Relaxed structures: TiNbC2

One point defect at a time was put into TiNbC2: C vacancy (next to 4 Nb and 2 Ti); Ti-on-Nb antisite; Ti vacancy. The perfect cell has 32 atoms. Its lattice was held, and the atoms relaxed.

A neutral C vacancy (next to 4 Nb and 2 Ti) in TiNbC2 (P4/mmm), 32-atom cell, relaxed in PBEsol:
{"group": "I4/mmm", "cell": {"a": 8.773, "c": 8.728}, "sites": [["C", "2b", 0, 0, 0.5], ["C", "4c", 0, 0.5, 0], ["C", "8h", 0.248, 0.248, 0], ["C", "16n", 0, 0.2475, 0.2484], ["Nb", "8i", 0, 0.2614, 0], ["Nb", "8j", 0, 0.2501, 0.5], ["Ti", "4d", 0, 0.5, 0.25], ["Ti", "4e", 0, 0, 0.2609], ["Ti", "8f", 0.25, 0.25, 0.25]]}

A neutral Ti-on-Nb antisite in TiNbC2 (P4/mmm), 32-atom cell, relaxed in PBEsol:
{"group": "I4/mmm", "cell": {"a": 8.773, "c": 8.728}, "sites": [["C", "4d", 0, 0.5, 0.25], ["C", "4e", 0, 0, 0.2479], ["C", "8f", 0.25, 0.25, 0.25], ["C", "8i", 0, 0.2473, 0], ["C", "8j", 0, 0.2502, 0.5], ["Nb", "2b", 0, 0, 0.5], ["Nb", "4c", 0, 0.5, 0], ["Nb", "8h", 0.2492, 0.2492, 0], ["Ti", "2a", 0, 0, 0], ["Ti", "16n", 0, 0.2492, 0.2495]]}

A neutral Ti vacancy in TiNbC2 (P4/mmm), 32-atom cell, relaxed in PBEsol:
{"group": "I4/mmm", "cell": {"a": 8.773, "c": 8.728}, "sites": [["C", "4d", 0, 0.5, 0.25], ["C", "4e", 0, 0, 0.2571], ["C", "8f", 0.25, 0.25, 0.25], ["C", "8i", 0, 0.2592, 0], ["C", "8j", 0, 0.2493, 0.5], ["Nb", "16n", 0, 0.2478, 0.2474], ["Ti", "2b", 0, 0, 0.5], ["Ti", "4c", 0, 0.5, 0], ["Ti", "8h", 0.2482, 0.2482, 0]]}
